Relaxed structures: WMoRu5Co

One point defect at a time was put into WMoRu5Co: W-on-Co antisite; W-on-Mo antisite; Ru vacancy (site 1 of 3). The perfect cell has 32 atoms. Its lattice was held, and the atoms relaxed.

WMoRu5Co (Amm2), relaxed in r2SCAN+rVV10:
{"group": "Amm2", "cell": {"a": 4.276, "b": 5.403, "c": 9.345}, "sites": [["Co", "2b", 0.5, 0, 0.8344], ["Mo", "2a", 0, 0, 0.6722], ["Ru", "2a", 0, 0, 0.1655], ["Ru", "4d", 0, 0.2429, 0.9147], ["Ru", "4e", 0.5, 0.2465, 0.5821], ["W", "2b", 0.5, 0, 0.3343]]}

A neutral W-on-Co antisite in WMoRu5Co (Amm2), 32-atom cell, relaxed in r2SCAN:
{"group": "Cmm2", "cell": {"a": 8.571, "b": 10.835, "c": 9.37}, "sites": [["Co", "2a", 0, 0, 0.1647], ["Co", "4e", 0, 0.2484, 0.6658], ["Mo", "4c", 0.25, 0.25, 0.8275], ["Mo", "4d", 0.2385, 0, 0.3341], ["Ru", "4c", 0.25, 0.25, 0.3339], ["Ru", "4d", 0.2492, 0.5, 0.8346], ["Ru", "4e", 0, 0.1257, 0.4203], ["Ru", "4e", 0, 0.1259, 0.9147], ["Ru", "4e", 0, 0.3715, 0.9121], ["Ru", "4e", 0, 0.3736, 0.4165], ["Ru", "8f", 0.2484, 0.3709, 0.5857], ["Ru", "8f", 0.2489, 0.1229, 0.086], ["W", "2a", 0, 0, 0.6661], ["W", "2b", 0, 0.5, 0.1638], ["W", "2b", 0, 0.5, 0.6649], ["W", "4e", 0, 0.243, 0.1674]]}

A neutral W-on-Co antisite in WMoRu5Co (Amm2), 32-atom cell, relaxed in PBEsol:
{"group": "Cmm2", "cell": {"a": 8.538, "b": 10.782, "c": 9.333}, "sites": [["Co", "2a", 0, 0, 0.1647], ["Co", "4e", 0, 0.2485, 0.6664], ["Mo", "4c", 0.25, 0.25, 0.8277], ["Mo", "4d", 0.2398, 0, 0.3337], ["Ru", "4c", 0.25, 0.25, 0.3339], ["Ru", "4d", 0.2492, 0.5, 0.8344], ["Ru", "4e", 0, 0.1257, 0.915], ["Ru", "4e", 0, 0.1259, 0.4204], ["Ru", "4e", 0, 0.3717, 0.9127], ["Ru", "4e", 0, 0.3734, 0.4177], ["Ru", "8f", 0.2487, 0.1231, 0.085], ["Ru", "8f", 0.2487, 0.371, 0.5852], ["W", "2a", 0, 0, 0.666], ["W", "2b", 0, 0.5, 0.1653], ["W", "2b", 0, 0.5, 0.6649], ["W", "4e", 0, 0.2438, 0.1672]]}

A neutral W-on-Co antisite in WMoRu5Co (Amm2), 32-atom cell, relaxed in r2SCAN+rVV10:
{"group": "Cmm2", "cell": {"a": 8.552, "b": 10.807, "c": 9.345}, "sites": [["Co", "2a", 0, 0, 0.1647], ["Co", "4e", 0, 0.2484, 0.6658], ["Mo", "4c", 0.25, 0.25, 0.8276], ["Mo", "4d", 0.2389, 0, 0.3341], ["Ru", "4c", 0.25, 0.25, 0.334], ["Ru", "4d", 0.2492, 0.5, 0.8346], ["Ru", "4e", 0, 0.1258, 0.4203], ["Ru", "4e", 0, 0.1258, 0.9148], ["Ru", "4e", 0, 0.3715, 0.9121], ["Ru", "4e", 0, 0.3736, 0.4168], ["Ru", "8f", 0.2485, 0.3709, 0.5856], ["Ru", "8f", 0.2488, 0.123, 0.0858], ["W", "2a", 0, 0, 0.6662], ["W", "2b", 0, 0.5, 0.1636], ["W", "2b", 0, 0.5, 0.6649], ["W", "4e", 0, 0.2431, 0.1674]]}

A neutral W-on-Mo antisite in WMoRu5Co (Amm2), 32-atom cell, relaxed in r2SCAN:
{"group": "Cmm2", "cell": {"a": 8.571, "b": 10.835, "c": 9.37}, "sites": [["Co", "4c", 0.25, 0.25, 0.6656], ["Co", "4d", 0.2498, 0, 0.1656], ["Mo", "2b", 0, 0.5, 0.3279], ["Mo", "4e", 0, 0.25, 0.8278], ["Ru", "2a", 0, 0, 0.8345], ["Ru", "2b", 0, 0.5, 0.8344], ["Ru", "4e", 0, 0.1217, 0.0854], ["Ru", "4e", 0, 0.1283, 0.5854], ["Ru", "4e", 0, 0.25, 0.3342], ["Ru", "4e", 0, 0.3715, 0.5856], ["Ru", "4e", 0, 0.3786, 0.0854], ["Ru", "8f", 0.2498, 0.3767, 0.4179], ["Ru", "8f", 0.25, 0.3731, 0.9178], ["W", "2a", 0, 0, 0.328], ["W", "4c", 0.25, 0.25, 0.1654], ["W", "4d", 0.2497, 0.5, 0.6657]]}

A neutral W-on-Mo antisite in WMoRu5Co (Amm2), 32-atom cell, relaxed in PBEsol:
{"group": "Cmm2", "cell": {"a": 8.538, "b": 10.782, "c": 9.333}, "sites": [["Co", "4c", 0.25, 0.25, 0.6662], ["Co", "4d", 0.2499, 0, 0.166], ["Mo", "2b", 0, 0.5, 0.3283], ["Mo", "4e", 0, 0.25, 0.8282], ["Ru", "2a", 0, 0, 0.8343], ["Ru", "2b", 0, 0.5, 0.8343], ["Ru", "4e", 0, 0.1217, 0.0846], ["Ru", "4e", 0, 0.1284, 0.5848], ["Ru", "4e", 0, 0.2501, 0.3341], ["Ru", "4e", 0, 0.3715, 0.5849], ["Ru", "4e", 0, 0.3786, 0.0847], ["Ru", "8f", 0.2498, 0.3764, 0.4183], ["Ru", "8f", 0.25, 0.3734, 0.9181], ["W", "2a", 0, 0, 0.3283], ["W", "4c", 0.25, 0.25, 0.1654], ["W", "4d", 0.2498, 0.5, 0.6657]]}

A neutral W-on-Mo antisite in WMoRu5Co (Amm2), 32-atom cell, relaxed in r2SCAN+rVV10:
{"group": "Cmm2", "cell": {"a": 8.552, "b": 10.807, "c": 9.345}, "sites": [["Co", "4c", 0.25, 0.25, 0.6656], ["Co", "4d", 0.2498, 0, 0.1656], ["Mo", "2b", 0, 0.5, 0.328], ["Mo", "4e", 0, 0.25, 0.828], ["Ru", "2a", 0, 0, 0.8345], ["Ru", "2b", 0, 0.5, 0.8345], ["Ru", "4e", 0, 0.1217, 0.0852], ["Ru", "4e", 0, 0.1283, 0.5853], ["Ru", "4e", 0, 0.25, 0.3343], ["Ru", "4e", 0, 0.3714, 0.5854], ["Ru", "4e", 0, 0.3786, 0.0852], ["Ru", "8f", 0.2498, 0.3766, 0.4179], ["Ru", "8f", 0.25, 0.3732, 0.9178], ["W", "2a", 0, 0, 0.3281], ["W", "4c", 0.25, 0.25, 0.1655], ["W", "4d", 0.2497, 0.5, 0.6658]]}

A neutral Ru vacancy (site 1 of 3) in WMoRu5Co (Amm2), 32-atom cell, relaxed in r2SCAN:
31
Lattice="-4.2857 -5.4176 0 4.2857 -5.4176 0 0 0 9.37" pbc="T T T"
Ru 0.005 -9.527 0.807
Ru 0 -6.741 0.799
Ru -0.005 -4.109 0.807
Ru 0 -1.324 0.799
Co -2.143 -5.462 1.497
Co 2.143 -5.433 1.579
W -2.143 -2.716 1.579
W 2.143 -2.708 1.576
Mo 0.032 -10.788 3.084
Mo -0.032 -5.37 3.084
Ru 0.028 -8.144 3.159
Ru -0.028 -2.726 3.159
Ru -2.143 -6.759 3.888
Ru 2.143 -6.771 3.9
Ru 2.143 -4.093 3.904
Ru 0.042 -9.424 5.446
Ru -0.042 -4.007 5.446
Ru -0.005 -6.803 5.482
Ru 0.005 -1.385 5.482
W -2.143 -5.389 6.238
W 2.143 -5.392 6.228
Co 2.143 -2.749 6.229
Co 2.143 -8.104 6.279
Mo 0.01 -8.129 7.756
Ru 0.005 -5.418 7.821
Ru 4.281 -5.418 7.821
Mo -0.01 -2.712 7.756
Ru -2.143 -6.793 8.578
Ru 2.143 -6.797 8.613
Ru -2.143 -4.049 8.599
Ru 2.143 -4.042 8.607

A neutral Ru vacancy (site 1 of 3) in WMoRu5Co (Amm2), 32-atom cell, relaxed in PBEsol:
31
Lattice="-4.2691 -5.3908 0 4.2691 -5.3908 0 0 0 9.3329" pbc="T T T"
Ru 0.004 -9.481 0.797
Ru 0.001 -6.709 0.792
Ru -0.004 -4.09 0.797
Ru -0.001 -1.318 0.792
Co -2.135 -5.436 1.498
Co 2.135 -5.412 1.579
W -2.135 -2.711 1.577
W 2.135 -2.695 1.565
Mo 0.033 -10.735 3.079
Ru 0.018 -8.097 3.142
Mo -0.033 -5.344 3.079
Ru -0.018 -2.707 3.142
Ru -2.135 -6.729 3.876
Ru 2.135 -6.745 3.89
Ru 2.135 -4.073 3.892
Ru 0.039 -9.376 5.42
Ru -0.039 -3.986 5.42
Ru -0.005 -6.768 5.455
Ru 0.005 -1.377 5.455
W -2.135 -5.357 6.204
W 2.135 -5.365 6.203
Co 2.135 -2.726 6.211
Co 2.135 -8.062 6.257
Mo 0.008 -8.089 7.729
Mo -0.008 -2.699 7.729
Ru 0.004 -5.392 7.787
Ru 4.265 -5.392 7.787
Ru -2.135 -6.756 8.547
Ru 2.135 -6.762 8.584
Ru -2.135 -4.03 8.567
Ru 2.135 -4.025 8.573

A neutral Ru vacancy (site 1 of 3) in WMoRu5Co (Amm2), 32-atom cell, relaxed in r2SCAN+rVV10:
31
Lattice="-4.2758 -5.4033 0 4.2758 -5.4033 0 0 0 9.3453" pbc="T T T"
Ru 0.004 -9.502 0.803
Ru 0 -6.724 0.797
Ru -0.004 -4.099 0.803
Ru 0 -1.32 0.797
Co -2.138 -5.446 1.495
Co 2.138 -5.419 1.575
W -2.138 -2.713 1.578
W 2.138 -2.701 1.572
Mo 0.035 -10.758 3.078
Mo -0.035 -5.355 3.078
Ru 0.028 -8.122 3.151
Ru -0.028 -2.719 3.151
Ru 2.138 -6.755 3.89
Ru -2.138 -6.741 3.878
Ru 2.138 -4.081 3.894
Ru 0.043 -9.399 5.43
Ru -0.043 -3.996 5.43
Ru -0.005 -6.785 5.467
Ru 0.005 -1.382 5.467
W -2.138 -5.373 6.218
W 2.138 -5.378 6.212
Co 2.138 -2.74 6.212
Co 2.138 -8.083 6.261
Mo 0.009 -8.108 7.737
Mo -0.009 -2.705 7.737
Ru 0.005 -5.404 7.799
Ru 4.271 -5.404 7.799
Ru -2.138 -6.773 8.556
Ru 2.138 -6.778 8.591
Ru -2.138 -4.039 8.576
Ru 2.138 -4.033 8.584
